Relaxed structures: InAlS2

In InAlS2, every Al atom was replaced by Ga or Tl. Each began in the structure of InAlS2, and the atoms and the lattice relaxed within its symmetry.

InAlS2 (I4/mcm), relaxed in LDA (Quantum ESPRESSO):
{"group": "I4/mcm", "cell": {"a": 7.678, "c": 5.771}, "sites": [["Al", "4b", 0, 0.5, 0.25], ["In", "4c", 0, 0, 0], ["S", "8h", 0.1587, 0.3413, 0.5]]}

InGaS2 (I4/mcm), relaxed in PBEsol (VASP):
{"group": "I4/mcm", "cell": {"a": 7.776, "c": 5.885}, "sites": [["Ga", "4b", 0, 0.5, 0.25], ["In", "4c", 0, 0, 0], ["S", "8h", 0.159, 0.341, 0.5]]}

InGaS2 (I4/mcm), relaxed in LDA (Quantum ESPRESSO):
{"group": "I4/mcm", "cell": {"a": 7.66, "c": 5.817}, "sites": [["Ga", "4b", 0, 0.5, 0.25], ["In", "4c", 0, 0, 0], ["S", "8h", 0.1609, 0.3391, 0.5]]}

InTlS2 (I4/mcm), unstable to distortion according to a learned potential, relaxed in PBEsol (VASP):
{"group": "I4/mcm", "cell": {"a": 7.859, "c": 6.526}, "sites": [["In", "4c", 0, 0, 0], ["S", "8h", 0.1771, 0.3229, 0], ["Tl", "4b", 0, 0.5, 0.25]]}

InTlS2 (I4/mcm), unstable to distortion according to a learned potential, relaxed in LDA (Quantum ESPRESSO):
{"group": "I4/mcm", "cell": {"a": 7.723, "c": 6.421}, "sites": [["In", "4c", 0, 0, 0], ["S", "8h", 0.1809, 0.3191, 0], ["Tl", "4b", 0, 0.5, 0.25]]}

InTlS2 (I4/mcm), unstable to distortion according to a learned potential, relaxed in r2SCAN (VASP):
{"group": "I4/mcm", "cell": {"a": 8.01, "c": 6.574}, "sites": [["In", "4c", 0, 0, 0], ["S", "8h", 0.1729, 0.3271, 0], ["Tl", "4b", 0, 0.5, 0.25]]}

InGaS2 (I4/mcm), held on the lattice of InAlS2, relaxed in PBEsol (VASP):
{"group": "I4/mcm", "cell": {"a": 7.789, "c": 5.828}, "sites": [["Ga", "4b", 0, 0.5, 0.25], ["In", "4c", 0, 0, 0], ["S", "8h", 0.1595, 0.3405, 0.5]]}

InGaS2 (I4/mcm), held on the lattice of InAlS2, relaxed in LDA (Quantum ESPRESSO):
{"group": "I4/mcm", "cell": {"a": 7.678, "c": 5.771}, "sites": [["Ga", "4b", 0, 0.5, 0.25], ["In", "4c", 0, 0, 0], ["S", "8h", 0.1612, 0.3388, 0.5]]}

InGaS2 (I4/mcm), held on the lattice of InAlS2, relaxed in r2SCAN (VASP):
{"group": "I4/mcm", "cell": {"a": 7.905, "c": 5.834}, "sites": [["Ga", "4b", 0, 0.5, 0.25], ["In", "4c", 0, 0, 0], ["S", "8h", 0.1568, 0.3432, 0.5]]}
